Relaxed structures: LaPt5

In LaPt5, one La atom in 6 was replaced by Sr or Ba. All runs used one cell of 36 atoms, in which the atoms and the lattice relaxed.

Sr substituting for La in LaPt5 (P6/mmm), 1 in 6, relaxed in PBEsol (Quantum ESPRESSO):
{"group": "P6/mmm", "cell": {"a": 9.316, "c": 8.73}, "sites": [["La", "1b", 0, 0, 0.5], ["La", "2c", "1/3", "2/3", 0], ["La", "2d", "1/3", "2/3", 0.5], ["Pt", "6i", 0, 0.5, 0.2509], ["Pt", "6j", 0, 0.3353, 0], ["Pt", "6k", 0, 0.3325, 0.5], ["Pt", "12o", 0.1673, 0.3345, 0.2495], ["Sr", "1a", 0, 0, 0]]}

Ba substituting for La in LaPt5 (P6/mmm), 1 in 6, relaxed in PBEsol (Quantum ESPRESSO):
{"group": "P6/mmm", "cell": {"a": 9.345, "c": 8.723}, "sites": [["Ba", "1a", 0, 0, 0], ["La", "1b", 0, 0, 0.5], ["La", "2c", "1/3", "2/3", 0], ["La", "2d", "1/3", "2/3", 0.5], ["Pt", "6i", 0, 0.5, 0.2527], ["Pt", "6j", 0, 0.3388, 0], ["Pt", "6k", 0, 0.3312, 0.5], ["Pt", "12o", 0.1683, 0.3365, 0.2492]]}
